Relaxed structures: Y3Sc5N8

In Y3Sc5N8, every Sc atom was replaced by Al or In. Each began in the structure of Y3Sc5N8, and the atoms and the lattice relaxed within its symmetry.

Y3In5N8 (Cmm2), held on the lattice of Y3Sc5N8, relaxed in LDA (VASP):
{"group": "Cmm2", "cell": {"a": 6.475, "b": 9.2, "c": 6.497}, "sites": [["In", "2a", 0, 0, 0.252], ["In", "2a", 0, 0, 0.7513], ["In", "2b", 0, 0.5, 0.7536], ["In", "4c", 0.25, 0.25, 0.4973], ["N", "4d", 0.2431, 0, 0.5096], ["N", "4d", 0.2499, 0, 0.0032], ["N", "4e", 0, 0.2489, 0.2494], ["N", "4e", 0, 0.2534, 0.739], ["Y", "2b", 0, 0.5, 0.2638], ["Y", "4c", 0.25, 0.25, 0.9912]]}
